Relaxed structures: TiWN

In TiWN, every W atom was replaced by Cr or Mo. Each began in the structure of TiWN, and the atoms and the lattice relaxed within its symmetry.

TiCrN (P3m1), relaxed in RPBE (SIESTA):
{"group": "P3m1", "cell": {"a": 2.937, "c": 4.484}, "sites": [["Cr", "1c", "2/3", "1/3", 0.2592], ["N", "1a", 0, 0, 0.4876], ["Ti", "1b", "1/3", "2/3", 0.7532]]}

TiCrN (P3m1), held on the lattice of TiWN, relaxed in PBEsol (VASP) (doubtful):
{"group": "P3m1", "cell": {"a": 2.981, "c": 4.656}, "sites": [["Cr", "1c", "2/3", "1/3", 0.2729], ["N", "1a", 0, 0, 0.4867], ["Ti", "1b", "1/3", "2/3", 0.7404]]}

TiCrN (P3m1), held on the lattice of TiWN, relaxed in RPBE (SIESTA) (doubtful):
{"group": "P3m1", "cell": {"a": 3.019, "c": 4.741}, "sites": [["Cr", "1c", "2/3", "1/3", 0.2711], ["N", "1a", 0, 0, 0.4875], ["Ti", "1b", "1/3", "2/3", 0.7415]]}
